Relaxed structures: RuPt4Pd3

One point defect at a time was put into RuPt4Pd3: Pd-on-Ru antisite; Pd vacancy (next to 8 Pt and 4 Ru); C interstitial. The perfect cell has 32 atoms. Its lattice was held, and the atoms relaxed.

RuPt4Pd3 (I4/mmm), relaxed in PBEsol:
{"group": "I4/mmm", "cell": {"a": 3.864, "c": 15.639}, "sites": [["Pd", "2b", 0, 0, 0.5], ["Pd", "4e", 0, 0, 0.2494], ["Pt", "8g", 0, 0.5, 0.1222], ["Ru", "2a", 0, 0, 0]]}

A neutral Pd-on-Ru antisite in RuPt4Pd3 (I4/mmm), 32-atom cell, relaxed in r2SCAN:
{"group": "C2/m", "cell": {"a": 10.99, "b": 10.99, "c": 8.351, "beta": 109.21}, "sites": [["Pd", "2a", 0, 0, 0], ["Pd", "4g", 0, 0.2512, 0], ["Pd", "4i", 0.1241, 0.5, 0.4978], ["Pd", "4i", 0.1245, 0, 0.4969], ["Pd", "4i", 0.2492, 0.5, 0.0022], ["Pd", "8j", 0.1251, 0.2503, 0.5002], ["Pt", "8j", 0.0643, 0.3754, 0.7567], ["Pt", "8j", 0.0643, 0.1267, 0.7526], ["Pt", "8j", 0.1857, 0.3748, 0.2448], ["Pt", "8j", 0.1882, 0.1259, 0.2459], ["Ru", "2b", 0, 0.5, 0], ["Ru", "4e", 0.25, 0.25, 0]]}

A neutral Pd-on-Ru antisite in RuPt4Pd3 (I4/mmm), 32-atom cell, relaxed in PBEsol:
{"group": "C2/m", "cell": {"a": 10.93, "b": 10.93, "c": 8.283, "beta": 109.26}, "sites": [["Pd", "2a", 0, 0, 0], ["Pd", "4g", 0, 0.2513, 0], ["Pd", "4i", 0.1242, 0.5, 0.4982], ["Pd", "4i", 0.1246, 0, 0.4975], ["Pd", "4i", 0.249, 0.5, 0.0019], ["Pd", "8j", 0.1251, 0.2503, 0.5002], ["Pt", "8j", 0.0641, 0.3754, 0.756], ["Pt", "8j", 0.0641, 0.1265, 0.7524], ["Pt", "8j", 0.1859, 0.3749, 0.2453], ["Pt", "8j", 0.1881, 0.1258, 0.2464], ["Ru", "2b", 0, 0.5, 0], ["Ru", "4e", 0.25, 0.25, 0]]}

A neutral Pd vacancy (next to 8 Pt and 4 Ru) in RuPt4Pd3 (I4/mmm), 32-atom cell, relaxed in r2SCAN:
{"group": "C2/m", "cell": {"a": 10.99, "b": 10.99, "c": 8.351, "beta": 109.21}, "sites": [["Pd", "2b", 0, 0.5, 0], ["Pd", "4e", 0.25, 0.25, 0], ["Pd", "4i", 0.1234, 0, 0.4989], ["Pd", "4i", 0.1267, 0.5, 0.5011], ["Pd", "8j", 0.1246, 0.2486, 0.4981], ["Pt", "8j", 0.0629, 0.1213, 0.7664], ["Pt", "8j", 0.065, 0.3739, 0.7548], ["Pt", "8j", 0.1796, 0.1213, 0.2336], ["Pt", "8j", 0.1876, 0.3738, 0.2451], ["Ru", "4g", 0, 0.2493, 0], ["Ru", "4i", 0.2493, 0, 0.9999]]}

A neutral Pd vacancy (next to 8 Pt and 4 Ru) in RuPt4Pd3 (I4/mmm), 32-atom cell, relaxed in PBEsol:
{"group": "C2/m", "cell": {"a": 10.93, "b": 10.93, "c": 8.283, "beta": 109.26}, "sites": [["Pd", "2b", 0, 0.5, 0], ["Pd", "4e", 0.25, 0.25, 0], ["Pd", "4i", 0.1234, 0, 0.4988], ["Pd", "4i", 0.1267, 0.5, 0.5012], ["Pd", "8j", 0.1246, 0.2487, 0.4984], ["Pt", "8j", 0.0628, 0.1216, 0.7653], ["Pt", "8j", 0.0647, 0.3739, 0.754], ["Pt", "8j", 0.1802, 0.1215, 0.2348], ["Pt", "8j", 0.1876, 0.3738, 0.2458], ["Ru", "4g", 0, 0.2496, 0], ["Ru", "4i", 0.2496, 0, 0.9998]]}

A neutral C interstitial in RuPt4Pd3 (I4/mmm), 32-atom cell, relaxed in r2SCAN:
{"group": "P-1", "cell": {"a": 7.771, "b": 7.771, "c": 8.351, "alpha": 103.45, "beta": 103.45, "gamma": 90.0}, "sites": [["C", "1e", 0.5, 0.5, 0], ["Pd", "2i", 0.1229, 0.3735, 0.4979], ["Pd", "2i", 0.1244, 0.8757, 0.499], ["Pd", "2i", 0.2356, 0.4999, 0.0003], ["Pd", "2i", 0.2488, 0.0002, 0.0004], ["Pd", "2i", 0.3742, 0.6274, 0.503], ["Pd", "2i", 0.3753, 0.1241, 0.502], ["Pt", "2i", 0.0607, 0.0603, 0.2434], ["Pt", "2i", 0.0624, 0.563, 0.2499], ["Pt", "2i", 0.1851, 0.6914, 0.754], ["Pt", "2i", 0.1852, 0.1855, 0.7536], ["Pt", "2i", 0.3084, 0.3088, 0.2475], ["Pt", "2i", 0.3085, 0.8147, 0.2472], ["Pt", "2i", 0.4355, 0.4352, 0.742], ["Pt", "2i", 0.4387, 0.9394, 0.7557], ["Ru", "2i", 0, 0.2474, 0.0003], ["Ru", "2i", 0.5, 0.7552, 0.9997]]}

A neutral C interstitial in RuPt4Pd3 (I4/mmm), 32-atom cell, relaxed in PBEsol:
{"group": "P-1", "cell": {"a": 7.729, "b": 7.729, "c": 8.283, "alpha": 103.49, "beta": 103.49, "gamma": 90.0}, "sites": [["C", "1e", 0.5, 0.5, 0], ["Pd", "2i", 0.1228, 0.3735, 0.498], ["Pd", "2i", 0.1243, 0.8758, 0.4992], ["Pd", "2i", 0.2365, 0.5, 0.0004], ["Pd", "2i", 0.2487, 0.0002, 0.0004], ["Pd", "2i", 0.3739, 0.6273, 0.5026], ["Pd", "2i", 0.375, 0.1239, 0.5014], ["Pt", "2i", 0.0608, 0.0605, 0.244], ["Pt", "2i", 0.0624, 0.563, 0.25], ["Pt", "2i", 0.1853, 0.691, 0.7536], ["Pt", "2i", 0.1853, 0.1858, 0.7532], ["Pt", "2i", 0.3088, 0.8145, 0.2475], ["Pt", "2i", 0.3088, 0.3093, 0.2479], ["Pt", "2i", 0.4353, 0.435, 0.7414], ["Pt", "2i", 0.4385, 0.9391, 0.7548], ["Ru", "2i", 0.0001, 0.2477, 0.0003], ["Ru", "2i", 0.5, 0.7562, 0.9997]]}
